Tetragonal TaPt3 from first principles

TaPt3 was built from MoPt3 (P4/mmm) by replacing Mo by Ta.

Our DFT code relaxed the cell in PBEsol, with our DFT code's soft PAW datasets, plane waves to 420 eV, Gaussian smearing of 0.1 eV. A copy was also relaxed with the hybrid HSE06 (our DFT code).

Computing times, on virtual CPUs of a shared AMD EPYC server
Method | k-points | One run
PBEsol (our DFT code) | 13×13×4 | 14 s on 1 CPU
r2SCAN (our DFT code) | 13×13×4 | 25 s on 1 CPU
MS-PBEl (VASP) | 13×13×4 | not given
HSE06 (our DFT code) | 11×11×3 | 43 s on 2 CPUs
One run is the wall time to compute the 4-atom cell from scratch, at fixed geometry with those k-points, plus any analysis of its bands, orbitals and charges, which differs between methods.

The plasma energy is the unscreened one, from the bands' slopes on the Fermi surface, which was sampled on a fine grid of its own, and not on the k-mesh. It is not the plasmon's energy, which is shifted by transitions between bands. Among metals that have been measured, Drude fits to optical data mostly come within 10% of such values for simple and noble metals. They are up to about 40% lower for transition metals and their compounds, and lower still for strongly correlated ones. The mean over directions is a root mean square, and can be far from the value in any one direction: here the values in the basal plane and along c differ by a factor of up to 1.7. Spin-orbit coupling can matter with Pt and Ta: in tests on metals with 5d elements, it lowered the plasma energy by 5% typically and 17% at most. The resistivity is only the part that phonons cause in a perfect, ordered crystal, by the Boltzmann equation with harmonic phonons and no thermal expansion. In tests, half of 74 compounds measured 1.1 to 2 times r2SCAN's value, or 1.2 to 2.1 times PBEsol's, in part from their defects. A quarter measured more, carbides often several times as much, and a few about a third less than was computed. Spin-orbit coupling is left out, and can matter with Pt or Ta: in tests with Ta, W, Re, Ir and Pt, leaving it out put the resistivity 4 to 36% low. The mean over directions is the inverse of the mean conductivity, and is near a polycrystal's value. HSE06 tends to make a metal's bands too wide and its moments too large, so a GGA is often nearer to measurement.

The crystal is tetragonal (P4/mmm). Its primitive cell in extended XYZ format, in Å:
4
Lattice="2.7919 0 0 0 2.7919 0 0 0 7.9512" pbc="T T T"
Ta 0 0 0
Pt 0 0 3.976
Pt 1.396 1.396 1.933
Pt 1.396 1.396 6.018

Method | Formation energy (eV/atom) | Volume per atom (Å³) | Resistivity from phonons at 300 K (mean over directions), in μΩ cm | Drude plasma energy (mean over directions), in eV
PBEsol | −0.455 | 15.49 | 10.42 | 6.93
HSE06 | −0.539 | 15.66 | n/a | n/a

It has no band gap in PBEsol, and the states at the Fermi level are mainly Pt d and Ta d. It has none in HSE06 either.

At 0 K, PBEsol finds no imaginary vibration in a supercell of 200 atoms.